Relaxed structures: GaAlAsSb

In GaAlAsSb, every Al atom was replaced by B or In. Each began in the structure of GaAlAsSb, and the atoms and the lattice relaxed within its symmetry.

GaBAsSb (Pmm2), relaxed in PBEsol (VASP):
{"group": "Pmm2", "cell": {"a": 3.779, "b": 3.841, "c": 5.592}, "sites": [["As", "1b", 0, 0.5, 0.2831], ["B", "1d", 0.5, 0.5, 0.4845], ["Ga", "1a", 0, 0, 0.0209], ["Sb", "1c", 0.5, 0, 0.7115]]}
